Crystal record: Os2BC (P-6m2)

Os2BC was built from RuB (P-6m2) by making a 4 + 4 superlattice of B and C (0001) planes, then replacing Ru by Os.

PBEsol: plane-wave DFT (VASP), gave the structure
SevenNet-l3i5: machine-learned potential, relaxed for itself

Computing times, on virtual CPUs of a shared Intel Xeon server
Method | k-points | One run
PBEsol (VASP) | 13×13×2 | not given
r2SCAN (Quantum ESPRESSO) | 13×13×2 | 7.3 min on 8 CPUs
SevenNet-l3i5 | n/a | 1.2 s on 1 CPU
One run is the wall time to compute the 16-atom cell from scratch, at fixed geometry with those k-points, plus any analysis of its bands, orbitals and charges, which differs between methods.

The formation energy's elemental references include diamond-cubic C. The density of states is a broadened average over interpolated bands, and can be 20% or more from the value at the Fermi level itself. A review of the runs doubts the density of states from PBEsol (VASP) and r2SCAN (Quantum ESPRESSO), as the average over energy may be far from the value at the Fermi level itself, and can even change the other way.

Hexagonal, P-6m2 (No. 187), with a = 2.902 Å, c = 22.263 Å
C 2h (1/3, 2/3, 0.1848), 2h (1/3, 2/3, 0.0617)
B 2h (1/3, 2/3, 0.3095), 2h (1/3, 2/3, 0.4361)
Os 2g (0, 0, 0.2446), 2g (0, 0, 0.1224), 1a (0, 0, 0), 2g (0, 0, 0.3722), 1b (0, 0, 1/2)

At 0 K, SevenNet-l3i5 finds it unstable, with imaginary vibration in a supercell of 64 atoms (down to 153i cm⁻¹). In PBEsol it is unstable against its elements.

Formation energy (eV/atom): PBEsol gives 0.275, SevenNet-l3i5 gives 0.295
Volume per atom (Å³): PBEsol gives 10.15, SevenNet-l3i5 gives 10.40
Bulk modulus (GPa): SevenNet-l3i5 gives 372
Density of states within 0.4 eV of E_F (states/eV per atom): PBEsol gives 0.36

It has no band gap in PBEsol, and the states at the Fermi level are mainly Os d.